Crystal record: BaZrN2 (R-3m)

This crystal was built from SrZrN2 (R-3m) by replacing Sr by Ba.

r2SCAN: meta-GGA DFT (VASP), gave the structure
PBEsol: plane-wave DFT (VASP), relaxed for itself
RPA@r2SCAN: random-phase approximation (VASP), at the r2SCAN geometry

Computing times, on virtual CPUs of a shared AMD EPYC server
Method | k-points | One run
r2SCAN (VASP) | 12×12×12 | 5.2 min on 1 CPU
PBEsol (VASP) | 12×12×12 | 2.5 min on 1 CPU
r2SCAN+rVV10 (VASP) | 12×12×12 | 7.9 min on 1 CPU
RPA@r2SCAN (VASP) | n/a | 44 min on 16 CPUs
One run is the wall time to compute the 4-atom cell from scratch, at fixed geometry with those k-points, plus any analysis of its bands, orbitals and charges, which differs between methods. The RPA's time for a cell covers about twenty starts of its program, on the primitive cell and several k-meshes, which count as one run.

A machine-learned potential finds that this structure, once disturbed, distorts and gains at least 5 meV per atom. The RPA's numerical error is about 5 meV per atom in a crystal with a clear gap and 15 in one without, or at times three times that, so it doesn't resolve smaller differences. The density of states is a broadened average over interpolated bands, and can be 20% or more from the value at the Fermi level itself.

The crystal is trigonal (R-3m). Its primitive cell in POSCAR format:
BaZrN2
1.0
-3.4161 0 0
1.708 -2.9584 0
1.708 0.9861 6.3033
N Ba Zr
2 1 1
Direct
0.5431 0.7715 0.3146
0.4569 0.2285 0.6854
0 0 0
0 0.5 0.5

Formation energy (eV/atom): r2SCAN gives −1.396, PBEsol gives −1.304, RPA@r2SCAN gives −1.245
Volume per atom (Å³): r2SCAN gives 15.93, PBEsol gives 15.48
Density of states at E_F (states/eV per atom): r2SCAN gives 0.08, PBEsol gives 0.18

It has no band gap in r2SCAN, and the states at the Fermi level are mainly N p. Local-orbital LDA in the program SIESTA disagrees on the formation energy, giving −1.751 eV/atom.

A sample of this composition has been made, with a cell that fits P4/nmm (quoted by Orisakwe et al., 2014).

At 0 K, r2SCAN finds it unstable, with imaginary vibration at the zone centre (down to 98i cm⁻¹), though PBEsol in the program GPAW finds no imaginary vibration at the zone centre.